Tetragonal MoMnGa from first principles

MoMnGa was built from VMnGa (I4mm) by replacing V by Hf, then replacing Hf by Mo.

The geometry is from r2SCAN (our DFT code, 500 eV cutoff) under symmetry constraints. Values from the hybrid HSE06 (our DFT code), PBEsol (our DFT code) and the machine-learned potential PET-OMat-S follow a separate relaxation.

Computing times, on virtual CPUs of a shared AMD EPYC server
Method | k-points | One run
r2SCAN (our DFT code) | 11×11×11 | 39 s on 1 CPU
r2SCAN (GPAW) | 11×11×11 | not given
PBEsol (our DFT code) | 11×11×11 | 33 s on 1 CPU
r2SCAN+SOC (VASP) | 11×11×11 | not given
SCAN (VASP) | 11×11×11 | not given
mTASK (VASP) | 11×11×11 | not given
HSE06 (our DFT code) | 10×10×10 | 86 s on 4 CPUs
HSEsol (our DFT code) | 10×10×10 | 82 s on 4 CPUs
RPA@PBEsol (VASP) | n/a | not given
PET-OMat-S | n/a | under 1 s on 1 CPU
One run is the wall time to compute the 3-atom cell from scratch, at fixed geometry with those k-points, plus any analysis of its bands, orbitals and charges, which differs between methods. The RPA's time for a cell covers about twenty starts of its program, on the primitive cell and several k-meshes, which count as one run.

The properties listed below are for a state with no moment on Mn. The formation energy's elemental references include antiferromagnetic fcc Mn. The Fermi velocity is from interpolated bands, which at times puts it 10 to 20% too low. HSE06 tends to make a metal's bands too wide and its moments too large, so a GGA is often nearer to measurement. The density of states is a broadened average over interpolated bands, and can be 20% or more from the value at the Fermi level itself. A review of the runs doubts the formation energy from r2SCAN (our DFT code), r2SCAN+SOC (VASP), SCAN (VASP), mTASK (VASP) and HSE06 (our DFT code), as a missing or small moment may come from starting with too little spin, or none.

Property | r2SCAN | HSE06 | PBEsol | PET-OMat-S
Formation energy (eV/atom) | 0.058 | 0.527 | −0.119 | −0.087
Volume per atom (Å³) | 13.33 | 13.28 | 13.15 | 13.62
Bulk modulus (GPa) | 216 | 216 | 219 | 196
Density of states at E_F (states/eV per atom) | 0.49 | 0.33 | 0.50 | n/a
Shear modulus (GPa) | 100 | 103 | 102 | 80
Debye temperature from elasticity (K) | 464 | 470 | 467 | 417
Highest phonon at Γ (cm⁻¹) | n/a | 348 | 316 | 291
Mean Fermi velocity (10⁵ m/s) | 3.4 | 4.3 | 3.2 | n/a

It has no band gap in r2SCAN, and the states at the Fermi level are mainly Mn d and Mo d. It has none in HSE06 or HSEsol either.

At 0 K, PBEsol finds no imaginary vibration at the zone centre. In r2SCAN it is unstable against its elements. The RPA's numerical error is about 5 meV per atom in a crystal with a clear gap and 15 in one without (40 in a magnetic metal), or at times three times that, so it doesn't resolve smaller differences. Its formation energies count from magnetic elements whose own energies can be 0.1 to 0.2 eV per atom off. In RPA@PBEsol (VASP), at the r2SCAN geometry and so with some strain energy, this crystal's formation energy from the elements is −0.103 eV/atom.

{"space_group": "I4mm (No. 107)", "abc_angstrom": [2.971, 2.971, 9.065], "angles": [90, 90, 90], "sites": [["Mo", "2a", 0, 0, 0.9977], ["Mn", "2a", 0, 0, 0.6457], ["Ga", "2a", 0, 0, 0.307]]}